TiNb2Ru3N6 (P3m1)

This crystal was modelled from HfNb2Mo3N6 (P3m1; itself made from MoN by substitution) by replacing Hf by Ti, then replacing Mo by Ru.

How was it computed?
Structure relaxed by r2SCAN in the program VASP. Relaxed separately: PBEsol (VASP) and the machine-learned potential PET-OMAD-S.

Computing times, on virtual CPUs of a shared server
Method | k-points | One run
r2SCAN (VASP) | 12×12×2 | not given
r2SCAN (GPAW) | 12×12×2 | 11 min on 8 CPUs
PBEsol (VASP) | 12×12×2 | not given
SCAN (VASP) | 12×12×2 | not given
PET-OMAD-S | n/a | under 1 s on 1 CPU
One run is the wall time to compute the 12-atom cell from scratch, at fixed geometry with those k-points, plus any analysis of its bands, orbitals and charges, which differs between methods.

The density of states is a broadened average over interpolated bands, and can be 20% or more from the value at the Fermi level itself.

Where are the atoms?
The crystal is trigonal (P3m1). Its primitive cell in POSCAR format:
TiNb2Ru3N6
1.0
1.4894 2.5797 0
1.4894 -2.5797 0
0 0 -16.2773
N Nb Ru Ti
6 2 3 1
Direct
0.6667 0.3333 0.0734
0.3333 0.6667 0.2557
0.6667 0.3333 0.4056
0.3333 0.6667 0.5739
0.6667 0.3333 0.7459
0.3333 0.6667 0.9055
0 0 0.1699
0 0 0.6714
0 0 0.0059
0 0 0.5059
0 0 0.8444
0 0 0.3426

What does the calculation predict?
Formation energy (eV/atom): r2SCAN gives −0.462, PBEsol gives −0.474, PET-OMAD-S gives −0.472
Volume per atom (Å³): r2SCAN gives 10.42, PBEsol gives 10.07, PET-OMAD-S gives 10.09
Bulk modulus (GPa): PET-OMAD-S gives 182
Density of states within 0.4 eV of E_F (states/eV per atom): r2SCAN gives 0.54, PBEsol gives 0.64

It has no band gap in r2SCAN, and the states at the Fermi level are mainly Ru d.

What is known of its stability?
At 0 K, PET-OMAD-S finds no imaginary vibration in a supercell of 48 atoms.